Relaxed structures: ReAlSi

In ReAlSi, every Si atom was replaced by Ge, Sn or Pb. Each began in the structure of ReAlSi, and the atoms and the lattice relaxed within its symmetry.

ReAlGe (P4/nmm), relaxed in r2SCAN-L (VASP):
{"group": "P4/nmm", "origin": 2, "cell": {"a": 3.255, "c": 8.172}, "sites": [["Al", "2c", 0.25, 0.25, 0.4174], ["Ge", "2c", 0.25, 0.25, 0.0936], ["Re", "2c", 0.25, 0.25, 0.7551]]}

ReAlSn (P4/nmm), relaxed in r2SCAN-L (VASP):
{"group": "P4/nmm", "origin": 2, "cell": {"a": 3.385, "c": 8.801}, "sites": [["Al", "2c", 0.25, 0.25, 0.4262], ["Re", "2c", 0.25, 0.25, 0.7281], ["Sn", "2c", 0.25, 0.25, 0.1104]]}

ReAlPb (P4/nmm), unstable to distortion according to a learned potential, relaxed in r2SCAN-L (VASP):
{"group": "P4/nmm", "origin": 2, "cell": {"a": 3.268, "c": 11.006}, "sites": [["Al", "2c", 0.25, 0.25, 0.4316], ["Pb", "2c", 0.25, 0.25, 0.1485], ["Re", "2c", 0.25, 0.25, 0.6777]]}

ReAlGe (P4/nmm), held on the lattice of ReAlSi, relaxed in r2SCAN (VASP):
{"group": "P4/nmm", "origin": 2, "cell": {"a": 3.175, "c": 8.041}, "sites": [["Al", "2c", 0.25, 0.25, 0.4168], ["Ge", "2c", 0.25, 0.25, 0.0914], ["Re", "2c", 0.25, 0.25, 0.7562]]}

ReAlGe (P4/nmm), held on the lattice of ReAlSi, relaxed in r2SCAN-L (VASP):
{"group": "P4/nmm", "origin": 2, "cell": {"a": 3.181, "c": 8.032}, "sites": [["Al", "2c", 0.25, 0.25, 0.4178], ["Ge", "2c", 0.25, 0.25, 0.0921], ["Re", "2c", 0.25, 0.25, 0.7547]]}
